Cu2OSe (P-6m2)

This crystal was modelled from Cu2SSe (P-6m2; itself made from CuS by substitution) by replacing S by O.

Structure relaxed by PBEsol in the program VASP. Relaxed separately: the machine-learned potential MACE-MPA-0.

Computing times, on virtual CPUs of a shared server
Method | k-points | One run
PBEsol (VASP) | 11×11×2 | 3.6 min on 8 CPUs
HSE06 (VASP) | 6×6×1 | 33 min on 16 CPUs
MACE-MPA-0 | n/a | under 1 s on 1 CPU
One run is the wall time to compute the 12-atom cell from scratch, at fixed geometry with those k-points, plus any analysis of its bands, orbitals and charges, which differs between methods.

A machine-learned potential finds that this structure, once disturbed, distorts and gains at least 131 meV per atom. The density of states is a broadened average over interpolated bands, and can be 20% or more from the value at the Fermi level itself. The orbitals' densities at the program's own Fermi level add up to more than the PBEsol density of states. Two such values in three are over 10% too low, and some by half. The spins were started parallel, and another order may lie lower.

The crystal is hexagonal (P-6m2). Its primitive cell in POSCAR format:
Cu2OSe
1.0
3.7556 0 0
-1.8778 3.2525 0
0 0 15.0147
O Cu Se
3 6 3
Direct
0 0 0.1647
0 0 0.8353
0.3333 0.6667 0
0.3333 0.6667 0.1274
0.6667 0.3333 0.6612
0.6667 0.3333 0.3388
0.3333 0.6667 0.8726
0.6667 0.3333 0
0.3333 0.6667 0.5
0 0 0.7128
0 0 0.2872
0.6667 0.3333 0.5

At 0 K, MACE-MPA-0 finds it unstable, with imaginary vibration at the zone centre (down to 192i cm⁻¹).

Property | Method and value
Formation energy (eV/atom) | PBEsol gives −0.087, MACE-MPA-0 gives −0.183
Spin moment per atom (μB) | PBEsol gives 0.04
Volume per atom (Å³) | PBEsol gives 15.28, MACE-MPA-0 gives 15.87
Density of states within 0.4 eV of E_F (states/eV per atom) | PBEsol gives 0.50

It has no band gap in PBEsol, and the states at the Fermi level are mainly Cu d.